Relaxed structures: Ta3Ru

In Ta3Ru, a fraction x of the Ru atoms was replaced by Os. Every composition used one cell of 16 atoms with 4 of these sites, and the atoms and the lattice relaxed.

Ta3Ru (P4/mmm), relaxed in optB86b-vdW (VASP):
{"group": "P4/mmm", "cell": {"a": 3.205, "c": 6.531}, "sites": [["Ru", "1b", 0, 0, 0.5], ["Ta", "1a", 0, 0, 0], ["Ta", "2h", 0.5, 0.5, 0.257]]}

Ta3Ru (P4/mmm), relaxed in LAK (VASP):
{"group": "P4/mmm", "cell": {"a": 3.233, "c": 6.716}, "sites": [["Ru", "1b", 0, 0, 0.5], ["Ta", "1a", 0, 0, 0], ["Ta", "2h", 0.5, 0.5, 0.2589]]}

Ta12OsRu3 (I4/mmm), relaxed in PBEsol (GPAW):
{"group": "I4/mmm", "cell": {"a": 6.385, "c": 13.006}, "sites": [["Os", "2a", 0, 0, 0], ["Ru", "2b", 0, 0, 0.5], ["Ru", "4c", 0, 0.5, 0], ["Ta", "4d", 0, 0.5, 0.25], ["Ta", "4e", 0, 0, 0.2496], ["Ta", "16m", 0.2498, 0.2498, 0.3785]]}

Ta12OsRu3 (I4/mmm), relaxed in optB86b-vdW (VASP):
{"group": "I4/mmm", "cell": {"a": 6.414, "c": 13.074}, "sites": [["Os", "2a", 0, 0, 0], ["Ru", "2b", 0, 0, 0.5], ["Ru", "4c", 0, 0.5, 0], ["Ta", "4d", 0, 0.5, 0.25], ["Ta", "4e", 0, 0, 0.2496], ["Ta", "16m", 0.2498, 0.2498, 0.3784]]}

Ta6OsRu (P4/mmm), relaxed in r2SCAN (VASP):
{"group": "P4/mmm", "cell": {"a": 4.536, "c": 6.575}, "sites": [["Os", "1b", 0, 0, 0.5], ["Ru", "1d", 0.5, 0.5, 0.5], ["Ta", "1a", 0, 0, 0], ["Ta", "1c", 0.5, 0.5, 0], ["Ta", "4i", 0, 0.5, 0.2573]]}

Ta6OsRu (P4/mmm), relaxed in PBEsol (GPAW):
{"group": "P4/mmm", "cell": {"a": 4.517, "c": 6.506}, "sites": [["Os", "1b", 0, 0, 0.5], ["Ru", "1d", 0.5, 0.5, 0.5], ["Ta", "1a", 0, 0, 0], ["Ta", "1c", 0.5, 0.5, 0], ["Ta", "4i", 0, 0.5, 0.257]]}

Ta6OsRu (P4/mmm), relaxed in optB86b-vdW (VASP):
{"group": "P4/mmm", "cell": {"a": 4.538, "c": 6.541}, "sites": [["Os", "1b", 0, 0, 0.5], ["Ru", "1d", 0.5, 0.5, 0.5], ["Ta", "1a", 0, 0, 0], ["Ta", "1c", 0.5, 0.5, 0], ["Ta", "4i", 0, 0.5, 0.2567]]}

Ta6OsRu (P4/mmm), relaxed in LAK (VASP):
{"group": "P4/mmm", "cell": {"a": 4.573, "c": 6.716}, "sites": [["Os", "1b", 0, 0, 0.5], ["Ru", "1d", 0.5, 0.5, 0.5], ["Ta", "1a", 0, 0, 0], ["Ta", "1c", 0.5, 0.5, 0], ["Ta", "4i", 0, 0.5, 0.2592]]}

Ta12Os3Ru (I4/mmm), relaxed in PBEsol (GPAW):
{"group": "I4/mmm", "cell": {"a": 6.389, "c": 13.03}, "sites": [["Os", "2a", 0, 0, 0], ["Os", "4c", 0, 0.5, 0], ["Ru", "2b", 0, 0, 0.5], ["Ta", "4d", 0, 0.5, 0.25], ["Ta", "4e", 0, 0, 0.2495], ["Ta", "16m", 0.2498, 0.2498, 0.3783]]}

Ta12Os3Ru (I4/mmm), relaxed in optB86b-vdW (VASP):
{"group": "I4/mmm", "cell": {"a": 6.419, "c": 13.099}, "sites": [["Os", "2a", 0, 0, 0], ["Os", "4c", 0, 0.5, 0], ["Ru", "2b", 0, 0, 0.5], ["Ta", "4d", 0, 0.5, 0.25], ["Ta", "4e", 0, 0, 0.2496], ["Ta", "16m", 0.2498, 0.2498, 0.3782]]}

Ta3Os (P4/mmm), relaxed in r2SCAN (VASP):
{"group": "P4/mmm", "cell": {"a": 3.208, "c": 6.586}, "sites": [["Os", "1b", 0, 0, 0.5], ["Ta", "1a", 0, 0, 0], ["Ta", "2h", 0.5, 0.5, 0.2569]]}

Ta3Os (P4/mmm), relaxed in PBEsol (GPAW):
{"group": "P4/mmm", "cell": {"a": 3.195, "c": 6.523}, "sites": [["Os", "1b", 0, 0, 0.5], ["Ta", "1a", 0, 0, 0], ["Ta", "2h", 0.5, 0.5, 0.2563]]}

Ta3Os (P4/mmm), relaxed in optB86b-vdW (VASP):
{"group": "P4/mmm", "cell": {"a": 3.21, "c": 6.556}, "sites": [["Os", "1b", 0, 0, 0.5], ["Ta", "1a", 0, 0, 0], ["Ta", "2h", 0.5, 0.5, 0.256]]}

Ta3Os (P4/mmm), relaxed in LAK (VASP):
{"group": "P4/mmm", "cell": {"a": 3.233, "c": 6.721}, "sites": [["Os", "1b", 0, 0, 0.5], ["Ta", "1a", 0, 0, 0], ["Ta", "2h", 0.5, 0.5, 0.2593]]}
